Relaxed structures: Sc3N

Biaxial strain was applied to Sc3N in the (10-10) plane. Positive strain is tensile. The atoms and the rest of the lattice relaxed, so that the only stress is the imposed one.

Sc3N (R-3c), -0.5% biaxial strain in the (10-10) plane, relaxed in r2SCAN (VASP):
{"group": "C2/c", "cell": {"a": 9.855, "b": 5.64, "c": 6.168, "beta": 122.32}, "sites": [["N", "4d", 0.25, 0.25, 0.5], ["Sc", "4e", 0, 0.1028, 0.25], ["Sc", "8f", 0.1774, 0.4279, 0.7491]]}

Sc3N (R-3c), -0.5% biaxial strain in the (10-10) plane, relaxed in PBEsol (VASP):
{"group": "C2/c", "cell": {"a": 9.719, "b": 5.563, "c": 6.09, "beta": 122.27}, "sites": [["N", "4d", 0.25, 0.25, 0.5], ["Sc", "4e", 0, 0.1002, 0.25], ["Sc", "8f", 0.176, 0.4265, 0.7491]]}

Sc3N (R-3c), -1% biaxial strain in the (10-10) plane, relaxed in r2SCAN (VASP):
{"group": "C2/c", "cell": {"a": 9.893, "b": 5.612, "c": 6.159, "beta": 122.64}, "sites": [["N", "4d", 0.25, 0.25, 0.5], ["Sc", "4e", 0, 0.1007, 0.25], ["Sc", "8f", 0.1774, 0.4284, 0.7482]]}

Sc3N (R-3c), -1% biaxial strain in the (10-10) plane, relaxed in PBEsol (VASP):
{"group": "C2/c", "cell": {"a": 9.755, "b": 5.535, "c": 6.081, "beta": 122.59}, "sites": [["N", "4d", 0.25, 0.25, 0.5], ["Sc", "4e", 0, 0.0983, 0.25], ["Sc", "8f", 0.1759, 0.4269, 0.7481]]}

Sc3N (R-3c), -1.5% biaxial strain in the (10-10) plane, relaxed in r2SCAN (VASP):
{"group": "C2/c", "cell": {"a": 9.931, "b": 5.584, "c": 6.151, "beta": 122.97}, "sites": [["N", "4d", 0.25, 0.25, 0.5], ["Sc", "4e", 0, 0.0985, 0.25], ["Sc", "8f", 0.1774, 0.429, 0.7471]]}

Sc3N (R-3c), -1.5% biaxial strain in the (10-10) plane, relaxed in PBEsol (VASP):
{"group": "C2/c", "cell": {"a": 9.793, "b": 5.507, "c": 6.072, "beta": 122.91}, "sites": [["N", "4d", 0.25, 0.25, 0.5], ["Sc", "4e", 0, 0.0964, 0.25], ["Sc", "8f", 0.1758, 0.4273, 0.747]]}

Sc3N (R-3c), -1.5% biaxial strain in the (10-10) plane, other dimensions held, relaxed in r2SCAN (VASP):
{"group": "C2/c", "cell": {"a": 9.818, "b": 5.584, "c": 6.111, "beta": 122.38}, "sites": [["N", "4d", 0.25, 0.25, 0.5], ["Sc", "4e", 0, 0.1004, 0.25], ["Sc", "8f", 0.1765, 0.4274, 0.7486]]}

Sc3N (R-3c), -1.5% biaxial strain in the (10-10) plane, other dimensions held, relaxed in PBEsol (VASP):
{"group": "C2/c", "cell": {"a": 9.684, "b": 5.507, "c": 6.033, "beta": 122.34}, "sites": [["N", "4d", 0.25, 0.25, 0.5], ["Sc", "4e", 0, 0.0979, 0.25], ["Sc", "8f", 0.175, 0.4259, 0.7485]]}
